Relaxed structures: TlBiS2

Films of TlBiS2 with (11-20) faces were cut to different thicknesses. Each has the bulk's composition, and bare surfaces. The in-plane lattice was held at the bulk's, and all atoms relaxed.

The (11-20) surface of TlBiS2 (R-3m), 4.2 Å film, relaxed in PBE (VASP):
8
Lattice="7.8206 -0.0002 0 -2.2087 6.8516 0 0 0 15.0781" pbc="T T F"
Tl 3.91 0 6.31
Bi -1.104 3.426 6.731
S 1.171 1.678 6.807
S 4.441 5.173 6.807
Bi 0 0 8.347
S 5.545 1.747 8.271
S 0.067 5.104 8.271
Tl 2.806 3.426 8.768

The (11-20) surface of TlBiS2 (R-3m), 6.2 Å film, relaxed in PBE (VASP):
12
Lattice="7.8206 -0.0002 0 -2.2087 6.8516 0 0 0 17.1562" pbc="T T F"
Tl 3.91 0 6.426
S 1.061 1.725 6.613
Bi -1.104 3.426 6.644
S 4.551 5.126 6.613
Bi 0 0 8.578
S 5.592 1.841 8.578
Tl 2.806 3.426 8.578
S 0.02 5.01 8.578
S 1.061 1.725 10.543
Bi -1.104 3.426 10.512
S 4.551 5.126 10.543
Tl 3.91 0 10.73

The (11-20) surface of TlBiS2 (R-3m), 8.3 Å film, relaxed in PBE (VASP):
16
Lattice="7.8206 -0.0002 0 -2.2087 6.8516 0 0 0 19.2342" pbc="T T F"
Tl 3.91 0 6.257
S 1.157 1.679 6.633
Bi -1.104 3.426 6.616
S 4.455 5.172 6.633
S 5.56 1.783 8.233
S 0.052 5.068 8.233
Bi 0 0 8.261
Tl 2.806 3.426 8.556
Tl 3.91 0 10.678
S 1.156 1.643 11.001
Bi -1.104 3.426 10.974
S 4.456 5.209 11.001
Bi 0 0 12.618
S 5.559 1.747 12.602
S 0.053 5.105 12.602
Tl 2.806 3.426 12.977
